Computed properties of Rb3Cr3Se2S4 (P1)

Rb3Cr3Se2S4 was built from RbCrSe2 (R3m) by replacing 66.7% of the Se by S in an ordered pattern.

Our DFT code relaxed the cell in HSE06, with our DFT code's soft PAW datasets, plane waves to 420 eV, Gaussian smearing of 0.02 eV, and energies, forces and stresses corrected to twice the k-points along each axis by r2SCAN's change. A copy was also relaxed with r2SCAN (our DFT code).

Computing times, on virtual CPUs of a shared AMD EPYC server
Method | k-points | One run
HSE06 (our DFT code) | 3×3×2 | 2.6 min on 2 CPUs
r2SCAN (our DFT code) | 5×5×4 | 4.9 min on 2 CPUs
revTPSS (VASP) | 5×5×4 | not given
MS-B86bl (VASP) | 5×5×4 | not given
HISS (our DFT code) | 3×3×2 | 3.4 min on 2 CPUs
One run is the wall time to compute the 12-atom cell from scratch, at fixed geometry with those k-points, plus any analysis of its bands, orbitals and charges, which differs between methods. Semilocal runs correct the energies, forces and stresses of HSE06 (our DFT code) and HISS (our DFT code) for a coarse k-mesh, and a single run's time leaves them out.

The formation energy's elemental references include the S8 molecule. The HSE06 k-mesh is coarse, which can put its gap about 0.05 eV off. Bulk Rb3Cr3Se2S4 was computed with parallel spins. At its relaxed geometry under PBEsol, the lower of two antiparallel starts ends within 15 meV per magnetic atom, so the true order is left open.

The crystal is triclinic (P1). Its primitive cell in fractional coordinates:
a, b, c = 6.456, 6.452, 7.855 Å; α, β, γ = 97.91°, 97.88°, 119.99°
Cr 0.1519 0.4914 0.4955
Cr 0.4986 0.1653 0.4955
Cr 0.8453 0.8391 0.4956
S 0.774 0.1072 0.3297
S 0.1133 0.7772 0.3319
S 0.2233 0.2233 0.6621
S 0.8841 0.5535 0.6601
Se 0.4397 0.4428 0.3192
Se 0.558 0.8885 0.6729
Rb 0.9995 0.9911 0.0014
Rb 0.324 0.6673 0.999
Rb 0.6762 0.3414 0.001

At 0 K, HSE06 finds no imaginary vibration at the zone centre. Its HSE06 energy of mixing from RbCrSe2 and RbCrS2 in the R3m structure is +9 meV/atom.

Property | Method and value
Band gap (eV) | HSE06 gives 2.17, r2SCAN gives 1.65
Formation energy (eV/atom) | HSE06 gives −1.116, r2SCAN gives −1.174
Spin moment per atom (μB) | HSE06 gives 0.75, r2SCAN gives 0.75
Volume per atom (Å³) | HSE06 gives 22.71, r2SCAN gives 22.73

LDA in the program GPAW disagrees on the band gap, giving 0.86 eV. Local-orbital LDA in the program SIESTA disagrees on the band gap, giving 0.88 eV. PBEsol+DMFT in the program w2dynamics has no result, as its self-consistent loop didn't settle.